Relaxed structures: AuCuSnBi

In AuCuSnBi, every Cu atom was replaced by Ni or Pd. Each began in the structure of AuCuSnBi, and the atoms and the lattice relaxed within its symmetry.

AuNiSnBi (P3m1), relaxed in PBE (CP2K):
{"group": "P3m1", "cell": {"a": 4.321, "c": 5.461}, "sites": [["Au", "1a", 0, 0, 0.5085], ["Bi", "1b", "1/3", "2/3", 0.2108], ["Ni", "1a", 0, 0, 0.9954], ["Sn", "1c", "2/3", "1/3", 0.7853]]}

AuPdSnBi (P3m1), relaxed in PBE (GPAW):
{"group": "P3m1", "cell": {"a": 4.363, "c": 5.712}, "sites": [["Au", "1a", 0, 0, 0.5059], ["Bi", "1b", "1/3", "2/3", 0.2314], ["Pd", "1a", 0, 0, 0.9936], ["Sn", "1c", "2/3", "1/3", 0.7692]]}

AuPdSnBi (P3m1), held on the lattice of AuCuSnBi, relaxed in PBEsol (VASP):
{"group": "P3m1", "cell": {"a": 4.365, "c": 5.268}, "sites": [["Au", "1a", 0, 0, 0.5039], ["Bi", "1b", "1/3", "2/3", 0.2304], ["Pd", "1a", 0, 0, 0.9976], ["Sn", "1c", "2/3", "1/3", 0.7681]]}

AuPdSnBi (P3m1), held on the lattice of AuCuSnBi, relaxed in PBE (CP2K):
{"group": "P3m1", "cell": {"a": 4.481, "c": 5.367}, "sites": [["Au", "1a", 0, 0, 0.5027], ["Bi", "1b", "1/3", "2/3", 0.2322], ["Pd", "1a", 0, 0, 0.9968], ["Sn", "1c", "2/3", "1/3", 0.7683]]}
